Relaxed structures: Zr2Sn3S3Se7

One point defect at a time was put into Zr2Sn3S3Se7: S vacancy (next to 1 Sn and 2 Zr); F interstitial. The perfect cell has 30 atoms. Its lattice was held, and the atoms relaxed.

Zr2Sn3S3Se7 (Cm), relaxed in rVV10:
{"group": "Cm", "cell": {"a": 24.041, "b": 3.808, "c": 8.931, "beta": 106.82}, "sites": [["S", "2a", 0.2859, 0, 0.1806], ["S", "2a", 0.386, 0.5, 0.9888], ["S", "2a", 0.4829, 0, 0.7865], ["Se", "2a", 0.0203, 0.5, 0.2283], ["Se", "2a", 0.0769, 0, 0.5686], ["Se", "2a", 0.1176, 0, 0.017], ["Se", "2a", 0.1813, 0.5, 0.3757], ["Se", "2a", 0.2135, 0.5, 0.8336], ["Se", "2a", 0.3225, 0, 0.6161], ["Se", "2a", 0.4149, 0.5, 0.43], ["Sn", "2a", 0.2097, 0, 0.6124], ["Sn", "2a", 0.4032, 0, 0.2024], ["Sn", "2a", 0.4994, 0.5, 0.9988], ["Zr", "2a", 0.0914, 0.5, 0.7835], ["Zr", "2a", 0.2946, 0.5, 0.3778]]}

A neutral S vacancy (next to 1 Sn and 2 Zr) in Zr2Sn3S3Se7 (Cm), 30-atom cell, relaxed in r2SCAN+D3(BJ):
29
Lattice="0 7.5146 0 2.1338 0 -8.6235 -11.7928 -1.8786 0.1303" pbc="T T T"
Se -6.976 1.871 -8.435
Se -7.016 5.644 -8.437
Sn -0.632 1.88 -6.911
Sn -0.317 5.633 -6.887
S -3.199 1.879 -6.738
Se -9.748 0.001 -6.647
Se -9.57 3.756 -6.62
Se -5.957 -0.047 -5.42
Se -5.954 3.806 -5.422
Se -0.772 -0.076 -5.021
Se -0.779 3.834 -5.02
Zr -3.427 0.17 -4.843
Zr -3.429 3.586 -4.84
Se -9.145 1.879 -3.638
Se -9.02 5.637 -3.642
Sn -6.443 1.879 -3.439
Sn -6.258 5.636 -3.39
Se -3.411 5.636 -3.226
Se -3.479 1.877 -2.966
S 0.039 1.88 -1.863
S 0.056 5.633 -1.826
Zr -9.129 -0.009 -1.748
Zr -9.131 3.77 -1.749
Se -6.463 0.006 -1.462
Se -6.464 3.752 -1.458
Sn -0.011 0.017 -0.09
S -2.666 -0.067 -0.037
Sn -11.77 1.861 0.047
S -2.648 3.821 -0.039

A neutral S vacancy (next to 1 Sn and 2 Zr) in Zr2Sn3S3Se7 (Cm), 30-atom cell, relaxed in rVV10:
29
Lattice="0 7.6163 0 2.3348 0 -8.6208 -12.0156 -1.9041 0.3501" pbc="T T T"
Se -6.899 1.898 -8.22
Se -6.96 5.719 -8.227
Sn -0.527 1.908 -6.874
Sn -0.21 5.708 -6.874
S -3.188 1.902 -6.665
Se -9.782 -0.003 -6.389
Se -9.619 3.813 -6.363
Se -5.98 -0.078 -5.332
Se -5.983 3.887 -5.335
Se -0.712 -0.083 -4.951
Se -0.727 3.893 -4.952
Zr -3.419 0.176 -4.765
Zr -3.426 3.63 -4.766
Se -9.319 1.902 -3.468
Se -9.132 5.715 -3.472
Sn -6.53 1.903 -3.314
Sn -6.259 5.713 -3.19
Se -3.328 5.71 -3.131
Se -3.453 1.903 -2.862
S 0.105 1.908 -1.931
S 0.119 5.707 -1.885
Zr -9.259 -0.017 -1.561
Zr -9.262 3.827 -1.567
Se -6.55 0.027 -1.236
Se -6.554 3.782 -1.232
S -2.751 -0.058 -0.056
Sn -0.011 0.02 -0.109
S -2.728 3.864 -0.057
Sn -11.97 1.885 0.259

A neutral F interstitial in Zr2Sn3S3Se7 (Cm), 30-atom cell, relaxed in r2SCAN+D3(BJ):
31
Lattice="0 7.5146 0 2.1338 0 -8.6235 -11.7928 -1.8786 0.1303" pbc="T T T"
Se -6.81 1.956 -8.435
Se -6.863 5.474 -8.371
S -3.137 1.939 -7.093
S -3.125 5.73 -7.136
Sn -0.536 5.688 -6.97
Sn -0.491 1.926 -6.947
Se -9.591 0.021 -6.676
Se -9.671 3.831 -6.629
Zr -3.432 3.877 -5.474
Se -5.976 -0.1 -5.372
Zr -3.437 0.071 -5.377
F -5.383 3.862 -5.172
Se -0.671 0.046 -5.057
Se -0.754 3.809 -5.053
Se -7.689 2.69 -4.357
Se -9.606 1.67 -3.527
Se -8.766 5.793 -3.542
Se -3.209 1.987 -3.409
Se -3.265 5.672 -3.425
Sn -5.93 5.785 -3.251
Sn -5.685 1.909 -2.885
Zr -8.893 3.685 -1.953
S 0.224 1.928 -1.839
S 0.262 5.71 -1.836
Zr -9.02 -0.166 -1.458
Se -6.253 0.02 -1.286
Se -6.208 3.884 -1.289
S -2.532 0.055 -0.146
S -2.48 3.807 -0.115
Sn -11.75 -1.852 0.041
Sn -11.651 1.954 0.081

A neutral F interstitial in Zr2Sn3S3Se7 (Cm), 30-atom cell, relaxed in rVV10:
31
Lattice="0 7.6163 0 2.3348 0 -8.6208 -12.0156 -1.9041 0.3501" pbc="T T T"
Se -6.755 1.974 -8.259
Se -6.812 5.544 -8.192
S -3.108 1.967 -6.974
S -3.079 5.81 -7.011
Sn -0.359 1.946 -6.892
Sn -0.418 5.758 -6.919
Se -9.611 -0.002 -6.458
Se -9.697 3.904 -6.412
Zr -3.411 3.931 -5.359
Se -5.99 -0.107 -5.32
Zr -3.429 0.081 -5.263
F -5.384 3.903 -5.092
Se -0.592 0.039 -4.954
Se -0.675 3.851 -4.937
Se -7.691 2.709 -4.218
Se -9.698 1.706 -3.428
Se -8.924 5.86 -3.413
Se -3.165 2.009 -3.261
Se -3.211 5.753 -3.28
Sn -5.948 5.882 -3.12
Sn -5.683 1.978 -2.616
S 0.26 1.961 -1.936
S 0.314 5.776 -1.935
Zr -9.01 3.738 -1.799
Zr -9.179 -0.191 -1.304
Se -6.368 0.006 -1.086
Se -6.318 3.981 -1.051
Sn -0.003 0.029 -0.17
S -2.64 0.053 -0.159
S -2.572 3.854 -0.111
Sn -11.869 1.98 0.267
